Monoclinic Pb3Sn2TiO9 from first principles

Pb3Sn2TiO9 was built from Pb3Zr2TiO9 (Pm; itself made from PbZrO3 by substitution) by replacing Zr by Sn.

The geometry is from r2SCAN (VASP, 520 eV cutoff) under symmetry constraints. Single-point runs followed with the hybrid HSE06 (VASP). Values from PBEsol (VASP) follow a separate relaxation.

Computing times, on virtual CPUs of a shared server
Method | k-points | One run
r2SCAN (VASP) | 6×6×2 | 4.3 min on 4 CPUs
PBEsol (VASP) | 6×6×2 | 3.4 min on 2 CPUs
TPSS (VASP) | 6×6×2 | 2.5 min on 4 CPUs
HSE06 (VASP) | 3×3×1 | 4.9 min on 2 CPUs
One run is the wall time to compute the 15-atom cell from scratch, at fixed geometry with those k-points, plus any analysis of its bands, orbitals and charges, which differs between methods.

The HSE06 k-mesh misses a band edge, which was reached by a step of 0.36 eV along the r2SCAN bands. Spin-orbit coupling is left out of the properties listed below, though the crystal holds Pb.

The crystal is monoclinic (Pm). Its primitive cell in fractional coordinates:
a, b, c = 4.123, 4.04, 12.111 Å; α, β, γ = 90°, 90.57°, 90°
O 0.5508 0.5 0.9843
O 0.0517 0.5 0.8226
O 0.5555 0 0.8227
O 0.5661 0.5 0.6656
O 0.0257 0.5 0.485
O 0.5597 0 0.4886
O 0.5588 0.5 0.3254
O 0.0219 0.5 0.1454
O 0.552 0 0.1472
Ti 0.4861 0.5 0.8296
Sn 0.5139 0.5 0.4978
Sn 0.5114 0.5 0.158
Pb 0.9471 0 0.6799
Pb 0.9617 0 0.341
Pb 0.9585 0 0.9998

Property | Method and value
Band gap (eV) | r2SCAN gives 2.38, HSE06 gives 3.10, PBEsol gives 1.72
Formation energy (eV/atom) | r2SCAN gives −1.926, PBEsol gives −1.789
Volume per atom (Å³) | r2SCAN gives 13.45, PBEsol gives 13.37
Harmonic-mean electron mass (m_e) | r2SCAN gives 0.450, PBEsol gives 0.441

In r2SCAN the gap is indirect; the valence edge is mainly O p and Pb s; the conduction edge is mainly Sn s.

At 0 K, the machine-learned potential MACE-MPA-0+D3(BJ) finds it unstable, with imaginary vibration at the zone centre (down to 58i cm⁻¹).